Relaxed structures: SnGe3

One point defect at a time was put into SnGe3: Ge vacancy (next to 3 Ge and 1 Sn); Ge vacancy (next to 1 Ge and 3 Sn); Sn vacancy. The perfect cell has 32 atoms. Its lattice was held, and the atoms relaxed.

A neutral Ge vacancy (next to 3 Ge and 1 Sn) in SnGe3 (P63mc), 32-atom cell, spin-polarized, relaxed in PBEsol:
{"group": "P3m1", "cell": {"a": 8.333, "c": 13.678}, "sites": [["Ge", "1a", 0, 0, 0.094], ["Ge", "1b", "1/3", "2/3", 0.157], ["Ge", "1b", "1/3", "2/3", 0.3388], ["Ge", "1c", "2/3", "1/3", 0.6485], ["Ge", "1c", "2/3", "1/3", 0.8301], ["Ge", "3d", 0.0013, 0.5007, 0.5892], ["Ge", "3d", 0.1666, 0.3332, 0.8247], ["Ge", "3d", 0.1671, 0.3342, 0.6419], ["Ge", "3d", 0.2616, 0.1308, 0.345], ["Ge", "3d", 0.3274, 0.1637, 0.16], ["Ge", "3d", 0.5004, 0.0008, 0.1013], ["Sn", "1a", 0, 0, 0.5459], ["Sn", "1a", 0, 0, 0.9006], ["Sn", "3d", 0.0013, 0.5006, 0.9048], ["Sn", "3d", 0.5086, 0.0171, 0.3946]]}

A neutral Ge vacancy (next to 1 Ge and 3 Sn) in SnGe3 (P63mc), 32-atom cell, relaxed in PBEsol:
{"group": "P3m1", "cell": {"a": 8.333, "c": 13.678}, "sites": [["Ge", "1a", 0, 0, 0.1794], ["Ge", "1b", "1/3", "2/3", 0.6456], ["Ge", "1b", "1/3", "2/3", 0.8318], ["Ge", "1c", "2/3", "1/3", 0.1036], ["Ge", "1c", "2/3", "1/3", 0.5974], ["Ge", "3d", 0.0009, 0.5004, 0.1613], ["Ge", "3d", 0.0135, 0.5068, 0.3433], ["Ge", "3d", 0.1641, 0.3282, 0.1072], ["Ge", "3d", 0.1649, 0.3299, 0.591], ["Ge", "3d", 0.3304, 0.1652, 0.8355], ["Ge", "3d", 0.3306, 0.1653, 0.6539], ["Sn", "1c", "2/3", "1/3", 0.4031], ["Sn", "1c", "2/3", "1/3", 0.9099], ["Sn", "3d", 0.1346, 0.2692, 0.394], ["Sn", "3d", 0.1677, 0.3355, 0.9115]]}

A neutral Sn vacancy in SnGe3 (P63mc), 32-atom cell, relaxed in PBEsol:
{"group": "P3m1", "cell": {"a": 8.333, "c": 13.678}, "sites": [["Ge", "1a", 0, 0, 0.0993], ["Ge", "1a", 0, 0, 0.5735], ["Ge", "1b", "1/3", "2/3", 0.1617], ["Ge", "1b", "1/3", "2/3", 0.3432], ["Ge", "1c", "2/3", "1/3", 0.654], ["Ge", "1c", "2/3", "1/3", 0.8356], ["Ge", "3d", 0.0012, 0.5006, 0.595], ["Ge", "3d", 0.1634, 0.3268, 0.6475], ["Ge", "3d", 0.166, 0.332, 0.8313], ["Ge", "3d", 0.2572, 0.1286, 0.3498], ["Ge", "3d", 0.3272, 0.1636, 0.1657], ["Ge", "3d", 0.5008, 0.0016, 0.1064], ["Sn", "1a", 0, 0, 0.9062], ["Sn", "3d", 0.0014, 0.5007, 0.9101], ["Sn", "3d", 0.5089, 0.0177, 0.4005]]}
